Relaxed structures: NbTi3C4

The amount of B in NbTi3C4 was varied, by putting it in place of one C atom (site 2 of 3) in cells of 32, 16 and 8 atoms. In each cell the atoms and the lattice relaxed.

B substituting for C (site 2 of 3) in NbTi3C4 (Pmmm), 6.25% B, relaxed in PBEsol (VASP):
{"group": "Fmm2", "cell": {"a": 8.693, "b": 12.303, "c": 12.286}, "sites": [["B", "4a", 0, 0, 0.4971], ["C", "4a", 0, 0, 0.2524], ["C", "4a", 0, 0, 0.7524], ["C", "4a", 0, 0, 0.9978], ["C", "8c", 0, 0.2498, 0.7524], ["C", "8c", 0, 0.2499, 0.9977], ["C", "16e", 0.2497, 0.1251, 0.1251], ["C", "16e", 0.2498, 0.1252, 0.875], ["Nb", "8c", 0, 0.125, 0.1251], ["Nb", "8c", 0, 0.126, 0.6264], ["Ti", "8b", 0.25, 0.25, 0.2514], ["Ti", "8b", 0.25, 0.25, 0.4983], ["Ti", "8c", 0, 0.1249, 0.8751], ["Ti", "8c", 0, 0.1277, 0.3729], ["Ti", "8d", 0.246, 0, 0.9987], ["Ti", "8d", 0.2497, 0, 0.252]]}

B substituting for C (site 2 of 3) in NbTi3C4 (Pmmm), 12.5% B, relaxed in PBEsol (VASP):
16
Lattice="3.0823 4.3553 0 3.0823 -4.3553 0 3.0823 0 -6.1573" pbc="T T T"
C 6.165 -2.178 -6.155
C 6.165 2.178 -6.155
Ti 3.112 0 -6.132
Ti 6.135 0 -6.132
C 7.706 0 -4.65
Ti 4.623 -2.18 -4.641
C 4.623 0 -4.648
Ti 4.623 2.18 -4.641
C 6.165 -2.178 -3.082
Nb 3.07 0 -3.097
Nb 6.177 0 -3.097
C 6.165 2.178 -3.082
Ti 4.623 -2.213 -1.522
C 1.541 0 -1.51
B 4.623 0 -1.506
Ti 4.623 2.213 -1.522

B substituting for C (site 2 of 3) in NbTi3C4 (Pmmm), 25% B, relaxed in PBEsol (VASP):
8
Lattice="3.0888 0 0 0 4.3744 0 0 0 6.1977" pbc="T T T"
C 0 2.187 0.004
Ti 0 0 0.053
C 1.544 0 1.517
Ti 1.544 2.187 1.527
Nb 0 0 3.056
C 0 2.187 3.09
B 1.544 0 4.681
Ti 1.544 2.187 4.664

B substituting for C (site 2 of 3) in NbTi3C4 (Pmmm), 25% B, relaxed in r2SCAN (GPAW):
8
Lattice="3.1134 0 0 0 4.4092 0 0 0 6.2487" pbc="T T T"
C 0 2.205 0.008
Ti 0 0 0.05
C 1.557 0 1.535
Ti 1.557 2.205 1.537
Nb 0 0 3.086
C 0 2.205 3.113
B 1.557 0 4.713
Ti 1.557 2.205 4.704
